Crystal record: AgMnSnO4 (Pmc21)

The starting structure is that of LiFeSnO4 (Pmc21), with Fe replaced by Mn, and Li replaced by Ag.

Method
VASP relaxed the atoms and the lattice in PBE+U, with PBE PAW potentials (O, Mn_pv, Ag, Sn_d), a 520 eV cutoff, Gaussian smearing of 0.05 eV, U = 3.9 eV on Mn d and 4×4×2 k-points along the computed cell's own vectors. r2SCAN was run once at that geometry, with no U, from the same starting spins. The spins are collinear and spin–orbit coupling is left out, so no moment has an orbital part. An atom's moment is the part within a sphere round it, so the atoms' moments needn't add up to the cell's. In a test, such moments on V to Ni lay typically 0.2 to 0.4 μB from measured ordered moments. In a test, a search of spin orders like the one below ended with antiparallel spins for three in four known antiferromagnets, and with parallel ones for seven in eight ferromagnets.

Computing times, on virtual CPUs of a shared server
Method | k-points | Work | Runs | Total CPU time
PBE+U (VASP) | 4×4×2 | 1 cell of 28 atoms, relaxed | 8 | 4.9 h
r2SCAN (VASP) | 4×4×2 | 1 cell of 28 atoms, fixed geometry | 1 | 94 min
A total includes any relaxation, mostly from another method's geometry, and further runs for band edges, spin states, other properties or references, whose cells and meshes can differ.

A machine-learned potential finds that the relaxed structure, once disturbed, distorts and gains about 14 meV per atom or more. The PBE+U formation energy is against the pure elements, each relaxed by the same method but with no U on Mn. It includes the fitted corrections of Wang et al. (2021) that the Materials Project uses: −0.687 eV for each O and −1.668 eV for each Mn. In a test on known compounds, such values lay typically 0.05 eV per atom from measured enthalpies, and over 0.18 in one case of ten. It doesn't show whether the crystal is stable against other compounds.

Structure
The crystal is orthorhombic (Pmc21). Its 28-atom cell in JSON:
{"lattice_angstrom": [[0.0, -5.9803, 0.0], [-6.1366, 0.0, 0.0], [0.0, 0.0, -10.0893]], "species": ["O", "O", "O", "O", "O", "O", "O", "O", "O", "O", "O", "O", "O", "O", "O", "O", "Mn", "Mn", "Mn", "Mn", "Ag", "Ag", "Ag", "Ag", "Sn", "Sn", "Sn", "Sn"], "fractional": [[0.8841, 0.0, 0.5523], [0.5896, 0.0, 0.7361], [0.1159, 0.0, 0.0523], [0.4104, 0.0, 0.2361], [0.5411, 0.75, 0.4674], [0.1223, 0.75, 0.7785], [0.8777, 0.75, 0.2785], [0.4589, 0.75, 0.9674], [0.8841, 0.5, 0.5523], [0.5896, 0.5, 0.7361], [0.1159, 0.5, 0.0523], [0.4104, 0.5, 0.2361], [0.5411, 0.25, 0.4674], [0.1223, 0.25, 0.7785], [0.8777, 0.25, 0.2785], [0.4589, 0.25, 0.9674], [0.7393, 0.75, 0.6521], [0.2607, 0.75, 0.1521], [0.7393, 0.25, 0.6521], [0.2607, 0.25, 0.1521], [0.8061, 0.75, 0.0229], [0.1939, 0.75, 0.5229], [0.8061, 0.25, 0.0229], [0.1939, 0.25, 0.5229], [0.6948, 0.0, 0.3617], [0.3052, 0.0, 0.8617], [0.6948, 0.5, 0.3617], [0.3052, 0.5, 0.8617]]}

Spin moments in μB, in the same order of atoms:
PBE+U: 0.00 0.00 0.00 0.00 0.03 0.01 −0.01 −0.03 0.00 0.00 0.00 0.00 −0.03 −0.01 0.01 0.03 3.92 −3.92 −3.92 3.92 −0.02 0.02 0.02 −0.02 0.00 0.00 0.00 0.00
r2SCAN: 0.00 0.00 0.00 0.00 0.05 0.01 −0.01 −0.05 0.00 0.00 0.00 0.00 −0.05 −0.01 0.01 0.05 3.77 −3.77 −3.77 3.77 −0.02 0.02 0.02 −0.02 0.00 0.00 0.00 0.00

Results
Net spin moment of the 28-atom cell: PBE+U gives 0.00 μB, r2SCAN gives 0.00 μB
Formation energy: PBE+U gives −1.614 eV/atom
Volume: PBE+U gives 13.22 Å³ per atom

In PBE+U the state given has antiparallel spins that cancel, and a gap at the computed k-points. Its spins started with sizes of 5 μB on Mn. The cell was doubled to hold this order. The crystal was first relaxed from a start with parallel spins, and two other patterns of signs were then tried at that geometry. The lower lay 19 meV per atom of Mn below the first state, so it was relaxed in its turn and is the one given. The first had parallel spins, with a net moment of 16.00 μB for this cell. An order that wasn't tried may lie lower. The relaxation kept the symmetry of the atoms and their starting spins. Any distortions of under 0.02 Å were then averaged out.